Crystal record: In4AlBP2Bi4 (C222)

This crystal was derived from In2GaPSb2 (I-4m2; itself made from InSb by substitution) by replacing Sb by Bi, then replacing Ga by Al, then making a 1 + 1 superlattice of Al and B (110) planes (on the ordered crystal's own axes).

How was it computed?
r2SCAN: meta-GGA DFT (VASP), gave the structure
PBEsol: plane-wave DFT (GPAW), relaxed for itself
PET-OMAD-S: machine-learned potential, relaxed for itself

Computing times, on virtual CPUs of a shared Intel Xeon server
Method | k-points | One run
r2SCAN (VASP) | 5×5×5 | not given
r2SCAN (GPAW) | 5×5×5 | 24 min on 8 CPUs
PBEsol (GPAW) | 5×5×5 | 2.9 min on 6 CPUs
r2SCAN+D4 (VASP) | 5×5×5 | not given
PET-OMAD-S | n/a | under 1 s on 1 CPU
One run is the wall time to compute the 12-atom cell from scratch, at fixed geometry with those k-points, plus any analysis of its bands, orbitals and charges, which differs between methods.

The formation energy's elemental references include orthorhombic P. The density of states is a broadened average over interpolated bands, and can be 20% or more from the value at the Fermi level itself.

What does the calculation predict?
Method | Formation energy (eV/atom) | Volume per atom (Å³) | Bulk modulus (GPa) | Density of states within 0.4 eV of E_F (states/eV per atom)
r2SCAN | 0.074 | 29.75 | n/a | 0.09
PBEsol | 0.171 | 29.16 | n/a | 0.13
PET-OMAD-S | 0.171 | 29.26 | 49 | n/a

It has no band gap in r2SCAN.

What is known of its stability?
At 0 K, PET-OMAD-S finds no imaginary vibration in a supercell of 48 atoms. In r2SCAN it is unstable against its elements.

Where are the atoms?
data_In4AlBP2Bi4
_symmetry_space_group_name_H-M 'C222'
_symmetry_Int_Tables_number 21
_cell_length_a 6.168
_cell_length_b 18.76
_cell_length_c 6.17
_cell_angle_alpha 90
_cell_angle_beta 90
_cell_angle_gamma 90
loop_
_atom_site_label
_atom_site_fract_x
_atom_site_fract_y
_atom_site_fract_z
P1 0.25 0.25 0.7413
B1 0 0.5 0
Al1 0 0 0.5
In1 0 0.1758 0
In2 0 0.3278 0.5
Bi1 0.2717 0.075 0.2252